Relaxed structures: Hf2ZrNbO8

A uniaxial stress strained Hf2ZrNbO8 along [100]. Positive strain is tensile. Indices refer to the conventional cell of the ordered crystal (Pmm2). On the tetragonal axes of the simpler crystal in which Nb and Hf aren't told apart, [100] is of the type <100>. The atoms and the rest of the lattice relaxed, so that the only stress is the imposed one.

Hf2ZrNbO8 (Pmm2), -1.5% uniaxial strain along [100], relaxed in PBE (Quantum ESPRESSO):
{"group": "Pmm2", "cell": {"a": 3.541, "b": 3.627, "c": 10.433}, "sites": [["Hf", "1a", 0, 0, 0.4991], ["Hf", "1d", 0.5, 0.5, 0.7485], ["Nb", "1d", 0.5, 0.5, 0.2495], ["O", "1b", 0, 0.5, 0.1012], ["O", "1b", 0, 0.5, 0.345], ["O", "1b", 0, 0.5, 0.5955], ["O", "1b", 0, 0.5, 0.8478], ["O", "1c", 0.5, 0, 0.1571], ["O", "1c", 0.5, 0, 0.3993], ["O", "1c", 0.5, 0, 0.6517], ["O", "1c", 0.5, 0, 0.9022], ["Zr", "1a", 0, 0, 0.0031]]}

Hf2ZrNbO8 (Pmm2), -0.75% uniaxial strain along [100], relaxed in PBE (Quantum ESPRESSO):
{"group": "Pmm2", "cell": {"a": 3.568, "b": 3.611, "c": 10.422}, "sites": [["Hf", "1a", 0, 0, 0.4985], ["Hf", "1d", 0.5, 0.5, 0.749], ["Nb", "1d", 0.5, 0.5, 0.25], ["O", "1b", 0, 0.5, 0.1014], ["O", "1b", 0, 0.5, 0.3448], ["O", "1b", 0, 0.5, 0.5957], ["O", "1b", 0, 0.5, 0.8475], ["O", "1c", 0.5, 0, 0.157], ["O", "1c", 0.5, 0, 0.3995], ["O", "1c", 0.5, 0, 0.6515], ["O", "1c", 0.5, 0, 0.9025], ["Zr", "1a", 0, 0, 0.0026]]}

Hf2ZrNbO8 (Pmm2), +0.75% uniaxial strain along [100], relaxed in PBE (Quantum ESPRESSO):
{"group": "Pmm2", "cell": {"a": 3.58, "b": 3.622, "c": 10.407}, "sites": [["Hf", "1a", 0, 0, 0.5026], ["Hf", "1d", 0.5, 0.5, 0.2501], ["Nb", "1d", 0.5, 0.5, 0.749], ["O", "1b", 0, 0.5, 0.0968], ["O", "1b", 0, 0.5, 0.3488], ["O", "1b", 0, 0.5, 0.5999], ["O", "1b", 0, 0.5, 0.8431], ["O", "1c", 0.5, 0, 0.1531], ["O", "1c", 0.5, 0, 0.404], ["O", "1c", 0.5, 0, 0.6556], ["O", "1c", 0.5, 0, 0.8984], ["Zr", "1a", 0, 0, 0.9985]]}

Hf2ZrNbO8 (Pmm2), +1.5% uniaxial strain along [100], relaxed in PBE (Quantum ESPRESSO):
{"group": "Pmm2", "cell": {"a": 3.565, "b": 3.649, "c": 10.403}, "sites": [["Hf", "1a", 0, 0, 0.5032], ["Hf", "1d", 0.5, 0.5, 0.2496], ["Nb", "1d", 0.5, 0.5, 0.7485], ["O", "1b", 0, 0.5, 0.0965], ["O", "1b", 0, 0.5, 0.3488], ["O", "1b", 0, 0.5, 0.5996], ["O", "1b", 0, 0.5, 0.843], ["O", "1c", 0.5, 0, 0.1535], ["O", "1c", 0.5, 0, 0.404], ["O", "1c", 0.5, 0, 0.6558], ["O", "1c", 0.5, 0, 0.8984], ["Zr", "1a", 0, 0, 0.9991]]}

Hf2ZrNbO8 (Pmm2), +1.5% uniaxial strain along [100], other dimensions held, relaxed in PBE (Quantum ESPRESSO):
{"group": "Pmm2", "cell": {"a": 3.595, "b": 3.649, "c": 10.413}, "sites": [["Hf", "1a", 0, 0, 0.5029], ["Hf", "1d", 0.5, 0.5, 0.25], ["Nb", "1d", 0.5, 0.5, 0.7489], ["O", "1b", 0, 0.5, 0.0959], ["O", "1b", 0, 0.5, 0.3479], ["O", "1b", 0, 0.5, 0.599], ["O", "1b", 0, 0.5, 0.8422], ["O", "1c", 0.5, 0, 0.154], ["O", "1c", 0.5, 0, 0.4049], ["O", "1c", 0.5, 0, 0.6564], ["O", "1c", 0.5, 0, 0.8993], ["Zr", "1a", 0, 0, 0.9987]]}
